Relaxed structures: NaLi2AcP2

In NaLi2AcP2, every Ac atom was replaced by Y or Lu. Each began in the structure of NaLi2AcP2, and the atoms and the lattice relaxed within its symmetry.

NaLi2AcP2 (P-3m1), relaxed in PBEsol (VASP):
{"group": "P-3m1", "cell": {"a": 4.368, "c": 7.176}, "sites": [["Ac", "1b", 0, 0, 0.5], ["Li", "2d", "1/3", "2/3", 0.1472], ["Na", "1a", 0, 0, 0], ["P", "2d", "1/3", "2/3", 0.7583]]}

NaLi2AcP2 (P-3m1), relaxed in HSE06 (VASP):
{"group": "P-3m1", "cell": {"a": 4.39, "c": 7.226}, "sites": [["Ac", "1b", 0, 0, 0.5], ["Li", "2d", "1/3", "2/3", 0.1438], ["Na", "1a", 0, 0, 0], ["P", "2d", "1/3", "2/3", 0.7597]]}

NaLi2AcP2 (P-3m1), relaxed in r2SCANh (VASP):
{"group": "P-3m1", "cell": {"a": 4.397, "c": 7.248}, "sites": [["Ac", "1b", 0, 0, 0.5], ["Li", "2d", "1/3", "2/3", 0.1437], ["Na", "1a", 0, 0, 0], ["P", "2d", "1/3", "2/3", 0.7608]]}

NaLi2YP2 (P-3m1), relaxed in PBEsol (VASP):
{"group": "P-3m1", "cell": {"a": 4.155, "c": 6.911}, "sites": [["Li", "2d", "1/3", "2/3", 0.1808], ["Na", "1a", 0, 0, 0], ["P", "2d", "1/3", "2/3", 0.7349], ["Y", "1b", 0, 0, 0.5]]}

NaLi2YP2 (P-3m1), relaxed in r2SCAN (VASP):
{"group": "P-3m1", "cell": {"a": 4.18, "c": 6.925}, "sites": [["Li", "2d", "1/3", "2/3", 0.17], ["Na", "1a", 0, 0, 0], ["P", "2d", "1/3", "2/3", 0.74], ["Y", "1b", 0, 0, 0.5]]}

NaLi2YP2 (P-3m1), relaxed in HSE06 (VASP):
{"group": "P-3m1", "cell": {"a": 4.166, "c": 6.982}, "sites": [["Li", "2d", "1/3", "2/3", 0.1794], ["Na", "1a", 0, 0, 0], ["P", "2d", "1/3", "2/3", 0.7364], ["Y", "1b", 0, 0, 0.5]]}

NaLi2YP2 (P-3m1), relaxed in r2SCANh (VASP):
{"group": "P-3m1", "cell": {"a": 4.177, "c": 6.895}, "sites": [["Li", "2d", "1/3", "2/3", 0.1648], ["Na", "1a", 0, 0, 0], ["P", "2d", "1/3", "2/3", 0.741], ["Y", "1b", 0, 0, 0.5]]}

NaLi2LuP2 (P-3m1), unstable to distortion according to a learned potential, relaxed in r2SCAN (VASP):
{"group": "P-3m1", "cell": {"a": 4.127, "c": 6.962}, "sites": [["Li", "2d", "1/3", "2/3", 0.1906], ["Lu", "1b", 0, 0, 0.5], ["Na", "1a", 0, 0, 0], ["P", "2d", "1/3", "2/3", 0.7302]]}

NaLi2LuP2 (P-3m1), unstable to distortion according to a learned potential, relaxed in HSE06 (VASP):
{"group": "P-3m1", "cell": {"a": 4.123, "c": 7.025}, "sites": [["Li", "2d", "1/3", "2/3", 0.1945], ["Lu", "1b", 0, 0, 0.5], ["Na", "1a", 0, 0, 0], ["P", "2d", "1/3", "2/3", 0.7291]]}

NaLi2LuP2 (P-3m1), unstable to distortion according to a learned potential, relaxed in r2SCANh (VASP):
{"group": "P-3m1", "cell": {"a": 4.127, "c": 6.947}, "sites": [["Li", "2d", "1/3", "2/3", 0.1891], ["Lu", "1b", 0, 0, 0.5], ["Na", "1a", 0, 0, 0], ["P", "2d", "1/3", "2/3", 0.731]]}

NaLi2YP2 (P-3m1), held on the lattice of NaLi2AcP2, relaxed in PBEsol (VASP):
{"group": "P-3m1", "cell": {"a": 4.368, "c": 7.176}, "sites": [["Li", "2d", "1/3", "2/3", 0.2139], ["Na", "1a", 0, 0, 0], ["P", "2d", "1/3", "2/3", 0.72], ["Y", "1b", 0, 0, 0.5]]}

NaLi2YP2 (P-3m1), held on the lattice of NaLi2AcP2, relaxed in r2SCAN (VASP):
{"group": "P-3m1", "cell": {"a": 4.399, "c": 7.254}, "sites": [["Li", "2d", "1/3", "2/3", 0.2064], ["Na", "1a", 0, 0, 0], ["P", "2d", "1/3", "2/3", 0.7247], ["Y", "1b", 0, 0, 0.5]]}

NaLi2YP2 (P-3m1), held on the lattice of NaLi2AcP2, relaxed in HSE06 (VASP):
{"group": "P-3m1", "cell": {"a": 4.389, "c": 7.228}, "sites": [["Li", "2d", "1/3", "2/3", 0.2081], ["Na", "1a", 0, 0, 0], ["P", "2d", "1/3", "2/3", 0.7235], ["Y", "1b", 0, 0, 0.5]]}

NaLi2YP2 (P-3m1), held on the lattice of NaLi2AcP2, relaxed in r2SCANh (VASP):
{"group": "P-3m1", "cell": {"a": 4.397, "c": 7.243}, "sites": [["Li", "2d", "1/3", "2/3", 0.1986], ["Na", "1a", 0, 0, 0], ["P", "2d", "1/3", "2/3", 0.7267], ["Y", "1b", 0, 0, 0.5]]}
